Relaxed structures: Mg2Y

In Mg2Y, every Y atom was replaced by Sc, Sr, La or Er. Each began in the structure of Mg2Y, and the atoms and the lattice relaxed within its symmetry.

Mg2Y (Fd-3m), relaxed in rev-vdW-DF2+U (VASP):
{"group": "Fd-3m", "origin": 2, "cell": {"a": 8.488}, "sites": [["Mg", "16d", 0, 0, 0.5], ["Y", "8a", 0.125, 0.125, 0.125]]}

Mg2Y (Fd-3m), relaxed in HSE12s (our DFT code):
{"group": "Fd-3m", "origin": 2, "cell": {"a": 8.578}, "sites": [["Mg", "16d", 0, 0, 0.5], ["Y", "8a", 0.125, 0.125, 0.125]]}

Mg2Y (Fd-3m), relaxed in HSE06 (our DFT code):
{"group": "Fd-3m", "origin": 2, "cell": {"a": 8.565}, "sites": [["Mg", "16d", 0, 0, 0.5], ["Y", "8a", 0.125, 0.125, 0.125]]}

Mg2Sc (Fd-3m), relaxed in PBEsol (our DFT code):
{"group": "Fd-3m", "origin": 2, "cell": {"a": 8.187}, "sites": [["Mg", "16d", 0, 0, 0.5], ["Sc", "8a", 0.125, 0.125, 0.125]]}

Mg2Sc (Fd-3m), relaxed in r2SCAN (VASP):
{"group": "Fd-3m", "origin": 2, "cell": {"a": 8.235}, "sites": [["Mg", "16d", 0, 0, 0.5], ["Sc", "8a", 0.125, 0.125, 0.125]]}

Mg2Sc (Fd-3m), relaxed in HSE06 (our DFT code):
{"group": "Fd-3m", "origin": 2, "cell": {"a": 8.249}, "sites": [["Mg", "16d", 0, 0, 0.5], ["Sc", "8a", 0.125, 0.125, 0.125]]}

Mg2Sr (Fd-3m), relaxed in PBEsol (our DFT code):
{"group": "Fd-3m", "origin": 2, "cell": {"a": 9.012}, "sites": [["Mg", "16d", 0, 0, 0.5], ["Sr", "8a", 0.125, 0.125, 0.125]]}

Mg2Sr (Fd-3m), relaxed in r2SCAN (VASP):
{"group": "Fd-3m", "origin": 2, "cell": {"a": 9.095}, "sites": [["Mg", "16d", 0, 0, 0.5], ["Sr", "8a", 0.125, 0.125, 0.125]]}

Mg2Sr (Fd-3m), relaxed in HSE06 (our DFT code):
{"group": "Fd-3m", "origin": 2, "cell": {"a": 9.143}, "sites": [["Mg", "16d", 0, 0, 0.5], ["Sr", "8a", 0.125, 0.125, 0.125]]}

Mg2La (Fd-3m), relaxed in HSE06 (our DFT code):
{"group": "Fd-3m", "origin": 2, "cell": {"a": 8.807}, "sites": [["La", "8a", 0.125, 0.125, 0.125], ["Mg", "16d", 0, 0, 0.5]]}

Mg2Er (Fd-3m), spin-polarized, relaxed in PBEsol (our DFT code) (doubtful):
{"group": "Fd-3m", "origin": 2, "cell": {"a": 8.55}, "sites": [["Er", "8a", 0.125, 0.125, 0.125], ["Mg", "16d", 0, 0, 0.5]]}

Mg2Er (Fd-3m), spin-polarized, relaxed in rev-vdW-DF2+U (VASP) (doubtful):
{"group": "Fd-3m", "origin": 2, "cell": {"a": 8.447}, "sites": [["Er", "8a", 0.125, 0.125, 0.125], ["Mg", "16d", 0, 0, 0.5]]}

Mg2Er (Fd-3m), spin-polarized, relaxed in HSE12s (our DFT code) (doubtful):
{"group": "Fd-3m", "origin": 2, "cell": {"a": 8.536}, "sites": [["Er", "8a", 0.125, 0.125, 0.125], ["Mg", "16d", 0, 0, 0.5]]}

Mg2Er (Fd-3m), spin-polarized, relaxed in HSE06 (our DFT code) (doubtful):
{"group": "Fd-3m", "origin": 2, "cell": {"a": 8.516}, "sites": [["Er", "8a", 0.125, 0.125, 0.125], ["Mg", "16d", 0, 0, 0.5]]}

Mg2La (Fd-3m), held on the lattice of Mg2Y, relaxed in PBEsol (our DFT code):
{"group": "Fd-3m", "origin": 2, "cell": {"a": 8.471}, "sites": [["La", "8a", 0.125, 0.125, 0.125], ["Mg", "16d", 0, 0, 0.5]]}

Mg2La (Fd-3m), held on the lattice of Mg2Y, relaxed in r2SCAN (VASP):
{"group": "Fd-3m", "origin": 2, "cell": {"a": 8.541}, "sites": [["La", "8a", 0.125, 0.125, 0.125], ["Mg", "16d", 0, 0, 0.5]]}

Mg2La (Fd-3m), held on the lattice of Mg2Y, relaxed in HSE06 (our DFT code):
{"group": "Fd-3m", "origin": 2, "cell": {"a": 8.565}, "sites": [["La", "8a", 0.125, 0.125, 0.125], ["Mg", "16d", 0, 0, 0.5]]}
